Relaxed structures: MgLiP

The amount of Te in MgLiP was varied, by putting it in place of one P atom (next to 3 Li and 6 Mg) in cells of 54, 27 and 18 atoms. In each cell the atoms and the lattice relaxed.

Te substituting for P (next to 3 Li and 6 Mg) in MgLiP (P-62m), 5.56% Te, relaxed in PBE:
{"group": "R3", "cell": {"a": 11.429, "c": 23.297}, "sites": [["Li", "9b", 0.0668, 0.5797, 0.9999], ["Li", "9b", 0.0785, 0.8297, 0.8325], ["Li", "9b", 0.0794, 0.8294, 0.1675], ["Li", "9b", 0.0802, 0.5849, 0.1666], ["Li", "9b", 0.0804, 0.5821, 0.3333], ["Li", "9b", 0.0807, 0.5852, 0.6668], ["Mg", "9b", 0.1884, 0.4552, 0.9113], ["Mg", "9b", 0.1885, 0.4552, 0.0888], ["Mg", "9b", 0.1953, 0.0606, 0.75], ["Mg", "9b", 0.1955, 0.0606, 0.5829], ["Mg", "9b", 0.1958, 0.0625, 0.9174], ["Mg", "9b", 0.1962, 0.0624, 0.083], ["P", "3a", 0, 0, 0.0001], ["P", "3a", 0, 0, 0.1677], ["P", "3a", 0, 0, 0.4991], ["P", "3a", 0, 0, 0.6665], ["P", "3a", 0, 0, 0.8333], ["P", "9b", 0.0014, 0.3339, 0.9999], ["P", "9b", 0.0015, 0.668, 0.7503], ["P", "9b", 0.0016, 0.6683, 0.583], ["P", "9b", 0.0022, 0.3355, 0.4999], ["Te", "3a", 0, 0, 0.3334]]}

Te substituting for P (next to 3 Li and 6 Mg) in MgLiP (P-62m), 11.1% Te, spin-polarized, relaxed in PBE:
{"group": "R3", "cell": {"a": 11.52, "c": 11.732}, "sites": [["Li", "9b", 0.1546, 0.7504, 0.9974], ["Li", "9b", 0.1625, 0.7494, 0.3338], ["Li", "9b", 0.1657, 0.7492, 0.6683], ["Mg", "9b", 0.0622, 0.1944, 0.832], ["Mg", "9b", 0.0655, 0.2096, 0.1558], ["Mg", "9b", 0.0677, 0.2101, 0.5129], ["P", "3a", 0, 0, 0.0017], ["P", "3a", 0, 0, 0.6657], ["P", "9b", 0.0003, 0.3308, 0.333], ["P", "9b", 0.0013, 0.6673, 0.4996], ["Te", "3a", 0, 0, 0.334]]}

Te substituting for P (next to 3 Li and 6 Mg) in MgLiP (P-62m), 16.7% Te, relaxed in PBE:
{"group": "P-6", "cell": {"a": 6.688, "c": 7.901}, "sites": [["Li", "3j", 0.444, 0.0854, 0], ["Li", "3k", 0.4171, 0.0917, 0.5], ["Mg", "6l", 0.0758, 0.7257, 0.2656], ["P", "1b", 0, 0, 0.5], ["P", "1c", "1/3", "2/3", 0], ["P", "1d", "1/3", "2/3", 0.5], ["P", "2i", "2/3", "1/3", 0.2527], ["Te", "1a", 0, 0, 0]]}
